Relaxed structures from a DFT study of Ce on Zr's site in ZrO2 (Pca21)

They can include metastable forms and reference structures, such as a clean host or a free molecule. Learned potentials proposed many of the starting structures, and made any amorphous part.

A periodic cell (CeO64Zr31, charge -2, net moment 2 μB), relaxed in DD-RSH-CAM:
96
Lattice="10.5722 0 0 5.2861 -10.1442 0 5.2861 0 -10.1948" pbc="T T T"
Zr 16.003 -8.964 -10.187
Zr 10.683 -3.85 -10.19
Zr 16.02 -3.866 -10.156
Zr 13.353 -1.198 -10.174
Zr 8.071 -1.09 -10.165
Ce 10.806 -8.916 -10.108
Zr 13.404 -6.315 -10.15
O 14.687 -10.041 -8.909
O 12.011 -5.267 -8.92
O 17.31 -5.268 -8.899
O 9.361 -4.92 -8.917
O 14.663 -4.918 -8.912
O 11.987 -0.194 -8.924
O 19.84 -10.069 -8.848
O 6.644 -0.452 -8.745
O 8.699 -7.344 -8.466
O 16.592 -7.952 -8.401
O 13.989 -7.261 -8.381
O 11.296 -2.889 -8.394
O 8.671 -2.266 -8.393
O 13.932 -2.29 -8.414
O 5.961 -2.963 -8.333
O 11.312 -7.912 -8.178
Zr 13.025 -9.002 -7.719
Zr 18.338 -8.986 -7.662
Zr 15.697 -6.272 -7.636
Zr 10.391 -6.233 -7.605
Zr 7.747 -3.877 -7.632
Zr 13.051 -3.924 -7.642
Zr 5.096 -1.225 -7.6
Zr 10.404 -1.23 -7.631
O 14.427 -10.026 -6.379
O 9.103 -4.92 -6.363
O 14.4 -4.923 -6.357
O 11.777 -0.184 -6.391
O 9.122 -9.987 -6.343
O 6.47 -5.245 -6.342
O 11.749 -5.228 -6.35
O 6.47 -0.175 -6.293
O 7.212 -7.931 -5.9
O 15.138 -7.298 -5.866
O 12.489 -2.857 -5.854
O 12.502 -7.926 -5.77
O 9.834 -7.28 -5.846
O 7.204 -2.852 -5.846
O 4.548 -2.244 -5.812
O 9.845 -2.241 -5.84
Zr 16.013 -8.975 -5.14
Zr 10.761 -8.93 -5.087
Zr 8.088 -6.279 -5.095
Zr 13.395 -6.287 -5.062
Zr 5.459 -3.897 -5.07
Zr 10.745 -3.878 -5.068
Zr 8.084 -1.175 -5.09
Zr 13.383 -1.197 -5.088
O 12.026 -0.152 -3.859
O 9.402 -9.999 -3.828
O 14.686 -9.988 -3.832
O 6.791 -5.213 -3.808
O 12.051 -5.217 -3.795
O 9.411 -4.909 -3.812
O 14.721 -4.929 -3.802
O 6.759 -0.15 -3.785
O 6.009 -7.912 -3.432
O 8.703 -7.305 -3.376
O 11.298 -7.919 -3.273
O 13.949 -7.295 -3.299
O 6.014 -2.832 -3.311
O 11.293 -2.839 -3.303
O 3.357 -2.213 -3.293
O 8.656 -2.22 -3.304
Zr 7.77 -8.933 -2.602
Zr 13.05 -8.944 -2.529
Zr 5.175 -6.283 -2.531
Zr 10.406 -6.254 -2.533
Zr 7.758 -3.87 -2.513
Zr 13.044 -3.85 -2.493
Zr 5.12 -1.177 -2.535
Zr 10.397 -1.188 -2.537
O 14.347 -10.051 -1.308
O 9.139 -9.901 -1.292
O 11.738 -5.229 -1.254
O 6.401 -5.114 -1.289
O 9.087 -4.928 -1.265
O 3.792 -4.843 -1.252
O 1.279 -0.205 -1.324
O 6.45 -0.152 -1.261
O 7.136 -7.664 -1.107
O 4.493 -7.183 -0.831
O 7.176 -2.826 -0.755
O 4.539 -2.177 -0.767
O 9.835 -2.228 -0.756
O 12.481 -7.936 -0.747
O 9.852 -7.286 -0.747
O 1.884 -2.846 -0.725
Zr 13.368 -6.247 -0.005
